Relaxed structures: SnSi4

Biaxial strain was applied to SnSi4 in the (0001) plane. Positive strain is tensile. The atoms and the rest of the lattice relaxed, so that the only stress is the imposed one.

SnSi4 (R3m), -2.4% biaxial strain in the (0001) plane, relaxed in PBEsol:
{"group": "R3m", "cell": {"a": 3.896, "c": 49.807}, "sites": [["Si", "3a", 0, 0, 0.0529], ["Si", "3a", 0, 0, 0.0998], ["Si", "3a", 0, 0, 0.2504], ["Si", "3a", 0, 0, 0.2977], ["Si", "3a", 0, 0, 0.4482], ["Si", "3a", 0, 0, 0.6461], ["Si", "3a", 0, 0, 0.855], ["Si", "3a", 0, 0, 0.9019], ["Sn", "3a", 0, 0, 0.5001], ["Sn", "3a", 0, 0, 0.698]]}

SnSi4 (R3m), -1.2% biaxial strain in the (0001) plane, relaxed in PBEsol:
{"group": "R3m", "cell": {"a": 3.944, "c": 49.467}, "sites": [["Si", "3a", 0, 0, 0.098], ["Si", "3a", 0, 0, 0.1452], ["Si", "3a", 0, 0, 0.354], ["Si", "3a", 0, 0, 0.5519], ["Si", "3a", 0, 0, 0.7022], ["Si", "3a", 0, 0, 0.7498], ["Si", "3a", 0, 0, 0.9001], ["Si", "3a", 0, 0, 0.9473], ["Sn", "3a", 0, 0, 0.3017], ["Sn", "3a", 0, 0, 0.4997]]}

SnSi4 (R3m), +1.2% biaxial strain in the (0001) plane, relaxed in PBEsol:
{"group": "R3m", "cell": {"a": 4.04, "c": 48.883}, "sites": [["Si", "3a", 0, 0, 0.0522], ["Si", "3a", 0, 0, 0.1001], ["Si", "3a", 0, 0, 0.2499], ["Si", "3a", 0, 0, 0.2981], ["Si", "3a", 0, 0, 0.4478], ["Si", "3a", 0, 0, 0.6459], ["Si", "3a", 0, 0, 0.8541], ["Si", "3a", 0, 0, 0.902], ["Sn", "3a", 0, 0, 0.5009], ["Sn", "3a", 0, 0, 0.699]]}

SnSi4 (R3m), +2.4% biaxial strain in the (0001) plane, relaxed in PBEsol:
{"group": "R3m", "cell": {"a": 4.088, "c": 48.631}, "sites": [["Si", "3a", 0, 0, 0.052], ["Si", "3a", 0, 0, 0.1002], ["Si", "3a", 0, 0, 0.2498], ["Si", "3a", 0, 0, 0.2982], ["Si", "3a", 0, 0, 0.4477], ["Si", "3a", 0, 0, 0.6458], ["Si", "3a", 0, 0, 0.8539], ["Si", "3a", 0, 0, 0.9021], ["Sn", "3a", 0, 0, 0.5011], ["Sn", "3a", 0, 0, 0.6992]]}

SnSi4 (R3m), +2.4% biaxial strain in the (0001) plane, other dimensions held, relaxed in PBEsol:
{"group": "R3m", "cell": {"a": 4.088, "c": 49.157}, "sites": [["Si", "3a", 0, 0, 0.0521], ["Si", "3a", 0, 0, 0.1], ["Si", "3a", 0, 0, 0.2499], ["Si", "3a", 0, 0, 0.2981], ["Si", "3a", 0, 0, 0.4478], ["Si", "3a", 0, 0, 0.6459], ["Si", "3a", 0, 0, 0.854], ["Si", "3a", 0, 0, 0.9019], ["Sn", "3a", 0, 0, 0.5011], ["Sn", "3a", 0, 0, 0.6992]]}
